Relaxed structures: CoF2

In CoF2, every Co atom was replaced by Cr, Fe or Zn. Each began in the structure of CoF2, and the atoms and the lattice relaxed within its symmetry.

CrF2 (P42/mnm), spin-polarized, not the ground state, unstable to distortion according to a learned potential, relaxed in PBE (VASP):
{"group": "P4_2/mnm", "cell": {"a": 4.666, "c": 3.54}, "sites": [["Cr", "2a", 0, 0, 0], ["F", "4g", 0.2002, 0.2002, 0.5]]}

FeF2 (P42/mnm), held on the lattice of CoF2, spin-polarized, relaxed in PBE (VASP):
{"group": "P4_2/mnm", "cell": {"a": 4.728, "c": 3.21}, "sites": [["F", "4g", 0.2035, 0.2035, 0.5], ["Fe", "2a", 0, 0, 0]]}
